Relaxed structures: CoCuAl2

Films of CoCuAl2 with (110) faces were cut to different thicknesses. Each has the bulk's composition, and bare surfaces. The in-plane lattice was held at the bulk's, and all atoms relaxed.

The (110) surface of CoCuAl2 (P4/mmm), 6.1 Å film, spin-polarized, relaxed in PBE:
12
Lattice="5.9962 0 0 0 4.0827 0 0 0 17.0827" pbc="T T F"
Al 1.602 0 6.429
Al 4.395 0 6.429
Cu 0 2.041 6.499
Co 2.998 2.041 6.592
Cu 0 0 8.541
Co 2.998 0 8.541
Al 1.597 2.041 8.541
Al 4.4 2.041 8.541
Co 2.998 2.041 10.491
Cu 0 2.041 10.584
Al 1.602 0 10.654
Al 4.395 0 10.654

The (110) surface of CoCuAl2 (P4/mmm), 8.2 Å film, spin-polarized, relaxed in PBE:
16
Lattice="5.9962 0 0 0 4.0827 0 0 0 19.124" pbc="T T F"
Al 1.607 0 6.423
Al 4.389 0 6.423
Cu 0 2.041 6.494
Co 2.998 2.041 6.582
Al 1.6 2.041 8.517
Al 4.396 2.041 8.517
Cu 0 0 8.556
Co 2.998 0 8.58
Co 2.998 2.041 10.544
Al 1.6 0 10.607
Al 4.396 0 10.607
Cu 0 2.041 10.568
Co 2.998 0 12.542
Cu 0 0 12.63
Al 1.607 2.041 12.701
Al 4.389 2.041 12.701

The (110) surface of CoCuAl2 (P4/mmm), 10.2 Å film, spin-polarized, relaxed in PBE:
20
Lattice="5.9962 0 0 0 4.0827 0 0 0 21.1654" pbc="T T F"
Al 1.6 0 6.424
Al 4.396 0 6.424
Cu 0 2.041 6.499
Co 2.998 2.041 6.577
Al 1.599 2.041 8.518
Al 4.397 2.041 8.518
Cu 0 0 8.553
Co 2.998 0 8.581
Al 1.601 0 10.583
Al 4.395 0 10.583
Cu 0 2.041 10.583
Co 2.998 2.041 10.583
Cu 0 0 12.612
Co 2.998 0 12.584
Al 1.599 2.041 12.648
Al 4.397 2.041 12.648
Co 2.998 2.041 14.588
Al 1.6 0 14.741
Al 4.396 0 14.741
Cu 0 2.041 14.666

The (110) surface of CoCuAl2 (P4/mmm), 12.2 Å film, spin-polarized, relaxed in PBE:
24
Lattice="5.9962 0 0 0 4.0827 0 0 0 23.2067" pbc="T T F"
Al 1.599 0 6.425
Al 4.397 0 6.425
Cu 0 2.041 6.501
Co 2.998 2.041 6.587
Al 1.597 2.041 8.522
Al 4.399 2.041 8.522
Cu 0 0 8.554
Co 2.998 0 8.58
Al 1.597 0 10.584
Al 4.4 0 10.584
Cu 0 2.041 10.58
Co 2.998 2.041 10.587
Cu 0 0 12.627
Co 2.998 0 12.619
Al 1.597 2.041 12.623
Al 4.4 2.041 12.623
Co 2.998 2.041 14.626
Al 1.597 0 14.685
Al 4.399 0 14.685
Cu 0 2.041 14.652
Co 2.998 0 16.62
Cu 0 0 16.706
Al 1.599 2.041 16.781
Al 4.397 2.041 16.781
